SnGe3S8 (C2/m)

SnGe3S8 was derived from SnPt3Se8 (C2/m; itself made from PtSe2 by substitution) by replacing Se by S, then replacing Pt by Ge.

Structure relaxed by r2SCAN+D3(BJ) in our DFT code. Relaxed separately: the hybrid HSE06+D3(BJ) (our DFT code) and rVV10 (our DFT code).

Computing times, on virtual CPUs of a shared AMD EPYC server
Method | k-points | One run
r2SCAN+D3(BJ) (our DFT code) | 8×5×8 | 3.4 min on 1 CPU
rVV10 (our DFT code) | 8×5×8 | 1.9 min on 1 CPU
r2SCAN+D3(BJ)-ATM+SOC (our DFT code) | 8×5×8 | 2.2 min on 6 CPUs
DD-RSH-CAM+SOC (our DFT code) | 5×3×5 | 7.2 min on 8 CPUs
HSE06+D3(BJ) (our DFT code) | 8×5×8 | 2.6 min on 12 CPUs
One run is the wall time to compute the 12-atom cell from scratch, at fixed geometry with those k-points, plus any analysis of its bands, orbitals and charges, which differs between methods. One run of DD-RSH-CAM+SOC (our DFT code) leaves out the run for its permittivity.

The formation energy's elemental references include the S8 molecule. HSE06+D3(BJ) (our DFT code): In tests on layered crystals, this functional made a layer's own lattice about 1% too small, and put the layers about 3% too close.

The crystal is monoclinic (C2/m). Its primitive cell in fractional coordinates:
a, b, c = 3.471, 6.023, 12.294 Å; α, β, γ = 104.06°, 98.12°, 90°
S 0.6924 0.0265 0.3848
S 0.0619 0.7441 0.1238
S 0.1922 0.5259 0.3843
S 0.5601 0.213 0.1202
S 0.4399 0.787 0.8798
S 0.8078 0.4741 0.6157
S 0.9381 0.2559 0.8762
S 0.3076 0.9735 0.6152
Sn 0.5 0.5 0
Ge 0 0 0
Ge 0.7499 0.7503 0.4998
Ge 0.2501 0.2497 0.5002

Band gap (eV): r2SCAN+D3(BJ) gives 0.90, HSE06+D3(BJ) gives 1.43, rVV10 gives 0.48
Formation energy (eV/atom): r2SCAN+D3(BJ) gives −0.400, HSE06+D3(BJ) gives −0.445, rVV10 gives −0.328
Volume per atom (Å³): r2SCAN+D3(BJ) gives 20.55, HSE06+D3(BJ) gives 19.50, rVV10 gives 21.21
Harmonic-mean hole mass (m_e): HSE06+D3(BJ) gives 0.53

In r2SCAN+D3(BJ) the valence edge is mainly S p; the conduction edge is mainly S p and Ge s. BEEF-vdW in the program VASP disagrees on the harmonic-mean hole mass, giving 0.73 m_e. Local-orbital optB88-vdW in the program CP2K disagrees on the harmonic-mean hole mass, giving 0.72 m_e.

At 0 K, r2SCAN+D3(BJ) finds no imaginary vibration at the zone centre.